Relaxed structures: ZrScHg6

One point defect at a time was put into ZrScHg6: Zr-on-Hg antisite (site 1 of 2); Sc-on-Hg antisite (site 1 of 2). The perfect cell has 24 atoms. Its lattice was held, and the atoms relaxed.

ZrScHg6 (P-6m2), relaxed in r2SCAN:
{"group": "P-6m2", "cell": {"a": 6.38, "c": 4.843}, "sites": [["Hg", "3j", 0.3395, 0.1697, 0], ["Hg", "3k", 0.1689, 0.3377, 0.5], ["Sc", "1f", "2/3", "1/3", 0.5], ["Zr", "1c", "1/3", "2/3", 0]]}

ZrScHg6 (P-6m2), relaxed in PBEsol:
{"group": "P-6m2", "cell": {"a": 6.304, "c": 4.799}, "sites": [["Hg", "3j", 0.339, 0.1695, 0], ["Hg", "3k", 0.1686, 0.3372, 0.5], ["Sc", "1f", "2/3", "1/3", 0.5], ["Zr", "1c", "1/3", "2/3", 0]]}

A neutral Zr-on-Hg antisite (site 1 of 2) in ZrScHg6 (P-6m2), 24-atom cell, relaxed in r2SCAN:
24
Lattice="-3.19 -5.5252 4.8425 6.38 0 4.8425 -3.19 5.5252 4.8425" pbc="T T T"
Hg 1.519 -0.947 3.542
Hg -1.619 -1.027 3.622
Hg -0.047 1.85 3.634
Zr 3.171 -1.828 5.982
Hg 1.615 0.929 6.043
Hg -3.226 3.624 5.958
Hg -1.49 -4.431 6.097
Zr -3.171 -1.828 6.124
Zr 0 -1.641 6.053
Hg -1.615 0.929 6.063
Hg 4.778 0.868 6.073
Zr 0 3.666 6.053
Sc -3.2 1.803 8.397
Hg 1.539 4.653 8.396
Hg 3.19 -3.688 8.474
Hg 1.619 -1.027 8.485
Sc 3.19 1.725 8.474
Hg 0.047 1.85 8.473
Sc 0.01 -3.722 8.552
Hg -4.729 -0.872 8.553
Hg -1.519 -0.947 8.565
Hg 1.602 0.868 10.876
Hg -1.699 1.094 10.852
Hg 0.036 -1.901 10.991

A neutral Zr-on-Hg antisite (site 1 of 2) in ZrScHg6 (P-6m2), 24-atom cell, relaxed in PBEsol:
24
Lattice="-3.1518 -5.4591 4.7994 6.3037 0 4.7994 -3.1518 5.4591 4.7994" pbc="T T T"
Hg 1.513 -0.925 3.523
Hg -1.6 -0.997 3.588
Hg -0.035 1.818 3.604
Zr 3.133 -1.818 5.936
Hg -3.174 3.593 5.923
Hg -1.48 -4.403 6.031
Zr 0 -1.634 5.999
Hg -1.601 0.914 6.006
Hg 1.601 0.914 5.992
Hg 4.722 0.866 6.016
Zr 0 3.619 5.999
Zr -3.133 -1.818 6.062
Sc -3.161 1.791 8.333
Hg 1.53 4.583 8.338
Hg 3.152 -3.643 8.399
Hg 1.6 -0.997 8.41
Sc 3.152 1.732 8.399
Hg 0.035 1.818 8.395
Sc 0.009 -3.668 8.465
Hg -4.682 -0.876 8.46
Hg -1.513 -0.925 8.475
Hg 1.582 0.866 10.782
Hg -1.672 1.056 10.767
Hg 0.022 -1.866 10.875

A neutral Sc-on-Hg antisite (site 1 of 2) in ZrScHg6 (P-6m2), 24-atom cell, relaxed in r2SCAN:
24
Lattice="-3.19 -5.5252 4.8425 6.38 0 4.8425 -3.19 5.5252 4.8425" pbc="T T T"
Hg 1.56 -0.982 3.591
Hg -0.047 1.814 3.637
Hg -1.644 -1.032 3.679
Zr 3.237 -1.86 5.997
Hg 1.646 0.949 6.035
Hg -3.212 3.65 6.004
Hg -1.49 -4.419 6.101
Zr -3.237 -1.86 6.109
Sc 0 -1.517 6.053
Hg -1.646 0.949 6.071
Hg 4.767 0.852 6.082
Zr 0 3.656 6.053
Hg 1.644 -1.032 8.428
Sc -3.218 1.811 8.418
Hg 1.537 4.634 8.391
Sc 0.028 -3.714 8.531
Hg 3.19 -3.723 8.474
Hg -1.56 -0.982 8.515
Hg 0.047 1.814 8.469
Sc 3.19 1.798 8.474
Hg -4.727 -0.892 8.558
Hg -1.7 1.107 10.848
Hg 0.022 -1.875 10.945
Hg 1.613 0.852 10.867

A neutral Sc-on-Hg antisite (site 1 of 2) in ZrScHg6 (P-6m2), 24-atom cell, relaxed in PBEsol:
24
Lattice="-3.1518 -5.4591 4.7994 6.3037 0 4.7994 -3.1518 5.4591 4.7994" pbc="T T T"
Hg -1.617 -1.002 3.636
Hg 1.548 -0.954 3.563
Hg -0.035 1.793 3.605
Zr 3.194 -1.841 5.948
Hg -1.479 -4.39 6.036
Sc 0 -1.524 5.999
Hg -1.628 0.929 6.011
Hg 1.628 0.929 5.988
Hg 4.716 0.852 6.023
Hg -3.164 3.611 5.959
Zr 0 3.609 5.999
Zr -3.194 -1.841 6.05
Sc -3.175 1.791 8.346
Hg 1.531 4.571 8.331
Hg 3.152 -3.666 8.399
Hg -1.548 -0.954 8.436
Hg 1.617 -1.002 8.362
Hg 0.035 1.793 8.393
Sc 3.152 1.782 8.399
Sc 0.023 -3.668 8.452
Hg -4.682 -0.889 8.467
Hg 0.012 -1.848 10.839
Hg 1.588 0.852 10.775
Hg -1.673 1.069 10.761
